Relaxed structures: CdTe

In CdTe, a fraction x of the Cd atoms was replaced by Mg. Every composition used one cell of 8 atoms with 4 of these sites, and the atoms and the lattice relaxed.

CdTe (F-43m), relaxed in r2SCAN-L (VASP):
{"group": "F-43m", "cell": {"a": 6.581}, "sites": [["Cd", "4a", 0, 0, 0], ["Te", "4d", 0.25, 0.25, 0.75]]}

MgCd3Te4 (P-43m), relaxed in r2SCAN (our DFT code):
{"group": "P-43m", "cell": {"a": 6.535}, "sites": [["Cd", "3c", 0, 0.5, 0.5], ["Mg", "1a", 0, 0, 0], ["Te", "4e", 0.2473, 0.2473, 0.7527]]}

MgCd3Te4 (P-43m), relaxed in r2SCAN-L (VASP):
{"group": "P-43m", "cell": {"a": 6.542}, "sites": [["Cd", "3c", 0, 0.5, 0.5], ["Mg", "1a", 0, 0, 0], ["Te", "4e", 0.2459, 0.2459, 0.7541]]}

MgCdTe2 (P-4m2), relaxed in r2SCAN-L (VASP):
{"group": "P-4m2", "cell": {"a": 4.608, "c": 6.479}, "sites": [["Cd", "1c", 0.5, 0.5, 0.5], ["Mg", "1a", 0, 0, 0], ["Te", "2g", 0, 0.5, 0.2415]]}

Mg3CdTe4 (P-43m), relaxed in r2SCAN (our DFT code):
{"group": "P-43m", "cell": {"a": 6.488}, "sites": [["Cd", "1b", 0.5, 0.5, 0.5], ["Mg", "3d", 0, 0, 0.5], ["Te", "4e", 0.247, 0.247, 0.247]]}

Mg3CdTe4 (P-43m), relaxed in r2SCAN-L (VASP):
{"group": "P-43m", "cell": {"a": 6.467}, "sites": [["Cd", "1b", 0.5, 0.5, 0.5], ["Mg", "3d", 0, 0, 0.5], ["Te", "4e", 0.2457, 0.2457, 0.2457]]}

MgTe (F-43m), relaxed in r2SCAN-L (VASP):
{"group": "F-43m", "cell": {"a": 6.431}, "sites": [["Mg", "4a", 0, 0, 0], ["Te", "4d", 0.25, 0.25, 0.75]]}
